Relaxed structures: YSc2GaN4

In YSc2GaN4, every Y atom was replaced by Al or Bi. Each began in the structure of YSc2GaN4, and the atoms and the lattice relaxed within its symmetry.

BiSc2GaN4 (C2/m), held on the lattice of YSc2GaN4, relaxed in PBEsol (VASP):
{"group": "C2/m", "cell": {"a": 10.614, "b": 3.197, "c": 5.552, "beta": 98.55}, "sites": [["Bi", "2c", 0, 0, 0.5], ["Ga", "2b", 0, 0.5, 0], ["N", "4i", 0.1219, 0, 0.9019], ["N", "4i", 0.144, 0.5, 0.3641], ["Sc", "4i", 0.2477, 0.5, 0.7543]]}
